Computed properties of Y4Ti3O12 (R-3)

Y4Ti3O12 was derived from La4Ti3O12 (R-3) by replacing La by Y.

How was it computed?
The geometry is from HSE06 (VASP, 520 eV cutoff) under symmetry constraints. Single-point runs followed with PBEsol+U (VASP; U = 4.2 eV on Ti d). Values from r2SCAN (VASP) follow a separate relaxation.

Computing times, on virtual CPUs of a shared Intel Xeon server
Method | k-points | One run
HSE06 (VASP) | 3×3×3 | 24 min on 16 CPUs
r2SCAN (VASP) | 5×5×5 | 2.8 min on 6 CPUs
PBEsol+U (VASP) | 5×5×5 | 5.7 min on 2 CPUs
LAK (VASP) | 5×5×5 | 10 min on 2 CPUs
TM (VASP) | 5×5×5 | 1.7 min on 12 CPUs
DD-RSH-CAM (VASP) | 3×3×3 | 19 min on 16 CPUs
One run is the wall time to compute the 19-atom cell from scratch, at fixed geometry with those k-points, plus any analysis of its bands, orbitals and charges, which differs between methods. One run of DD-RSH-CAM (VASP) leaves out the run for its permittivity. Semilocal runs correct the energies, forces and stresses of HSE06 (VASP) for a coarse k-mesh, and a single run's time leaves them out.

The HSE06 k-mesh is coarse, which can put its gap about 0.05 eV off.

What does the calculation predict?
Property | HSE06 | r2SCAN | PBEsol+U
Band gap (eV) | 4.46 | 3.24 | 3.35
Formation energy (eV/atom) | −3.543 | −3.691 | n/a
Volume per atom (Å³) | 11.23 | 11.34 | n/a
Harmonic-mean electron mass (m_e) | n/a | 1.768 | n/a

In HSE06 the gap is direct; the valence edge is mainly O p; the conduction edge is mainly Ti d.

What is known of its stability?
At 0 K, the machine-learned potential MACE-MPA-0 finds it unstable, with imaginary vibration at the zone centre (down to 55i cm⁻¹).

Where are the atoms?
The crystal is trigonal (R-3). Its primitive cell in POSCAR format:
Y4Ti3O12
1.0
-2.7029 4.6815 0
2.7029 4.6815 0
-2.7029 -1.5605 -8.4335
O Ti Y
12 3 4
Direct
0.2965 0.9992 0.8768
0.7035 0.0008 0.1232
0.7043 0.1733 0.8768
0.2957 0.8267 0.1232
0.1224 0.581 0.8768
0.8776 0.419 0.1232
0.5334 0.3571 0.6323
0.4666 0.6429 0.3677
0.1095 0.1657 0.6323
0.8905 0.8343 0.3677
0.7248 0.7418 0.6323
0.2752 0.2582 0.3677
0 0 0
0.5767 0.8465 0.2698
0.4233 0.1535 0.7302
0.8593 0.2815 0.4222
0.1407 0.7185 0.5778
0.7167 0.5665 0.8498
0.2833 0.4335 0.1502